Relaxed structures: Ba2InBi

Shear strain was applied to Ba2InBi between [100] and [001]. The strain is the decrease of the right angle between them, in hundredths of a radian. Indices refer to the conventional cell of the ordered crystal (Amm2). Only the atoms relaxed in the strained cells.

Ba2InBi (Amm2), +1.2% shear strain between [100] and [001], relaxed in PBE (VASP):
{"group": "Cm", "cell": {"a": 12.983, "b": 5.321, "c": 4.893, "beta": 90.69}, "sites": [["Ba", "2a", 0.1368, 0, 0.0025], ["Ba", "2a", 0.3653, 0.5, 0.4977], ["Bi", "2a", 0.0769, 0.5, 0.5018], ["In", "2a", 0.421, 0, 0.998]]}

Ba2InBi (Amm2), +2.4% shear strain between [100] and [001], relaxed in PBE (VASP):
{"group": "Cm", "cell": {"a": 12.984, "b": 5.321, "c": 4.893, "beta": 91.38}, "sites": [["Ba", "2a", 0.1368, 0, 0.0049], ["Ba", "2a", 0.3653, 0.5, 0.4954], ["Bi", "2a", 0.0769, 0.5, 0.5036], ["In", "2a", 0.4209, 0, 0.996]]}

Ba2InBi (Amm2), +3.6% shear strain between [100] and [001], relaxed in PBE (VASP):
{"group": "Cm", "cell": {"a": 12.985, "b": 5.321, "c": 4.894, "beta": 92.06}, "sites": [["Ba", "2a", 0.1368, 0, 0.0075], ["Ba", "2a", 0.3653, 0.5, 0.4931], ["Bi", "2a", 0.077, 0.5, 0.5054], ["In", "2a", 0.4209, 0, 0.994]]}
